Crystal record: AlIn7Se8 (Cm)

This crystal was modelled from InSe (P63/mmc) by replacing 12.5% of the In by Al in an ordered pattern.

Method
We optimised the atoms and lattice with plane-wave r2SCAN+D3(BJ) in VASP, keeping the symmetry. For comparison we relaxed it with rev-vdW-DF2 (VASP).

Computing times, on virtual CPUs of a shared Intel Xeon server
Method | k-points | One run
r2SCAN+D3(BJ) (VASP) | 6×6×6 | 3.7 min on 16 CPUs
rev-vdW-DF2 (VASP) | 6×6×6 | 2.8 min on 16 CPUs
One run is the wall time to compute the 16-atom cell from scratch, at fixed geometry with those k-points, plus any analysis of its bands, orbitals and charges, which differs between methods.

Properties
Band gap (eV): r2SCAN+D3(BJ) gives 1.04, rev-vdW-DF2 gives 0.38
Formation energy (eV/atom): r2SCAN+D3(BJ) gives −0.680, rev-vdW-DF2 gives −0.510
Volume per atom (Å³): r2SCAN+D3(BJ) gives 29.03, rev-vdW-DF2 gives 29.39
Harmonic-mean electron mass (m_e): r2SCAN+D3(BJ) gives 0.136, rev-vdW-DF2 gives 0.077
Harmonic-mean hole mass (m_e): r2SCAN+D3(BJ) gives 0.27, rev-vdW-DF2 gives 0.13

In r2SCAN+D3(BJ) the gap is direct in this ordered cell; the valence edge is mainly Se p; the conduction edge is mainly In s, Se s and Se p.

Structure
The crystal is monoclinic (Cm). Its primitive cell in POSCAR format:
AlIn7Se8
1.0
-3.9805 0 0
0 6.9041 0.0033
-1.9902 3.4444 -16.902
Se Al In
8 1 7
Direct
0.2961 0.6284 0.4078
0.796 0.1299 0.408
0.7007 0.3786 0.5986
0.2035 0.8605 0.5931
0.5512 0.2301 0.8976
0.0478 0.7021 0.9044
0.4547 0.7881 0.0906
0.9544 0.2863 0.0912
0.08 0.4193 0.8399
0.5866 0.9133 0.8268
0.9166 0.5828 0.1668
0.4162 0.0819 0.1676
0.8342 0.5006 0.3316
0.3338 0.9996 0.3324
0.1595 0.4948 0.681
0.6687 0.0035 0.6626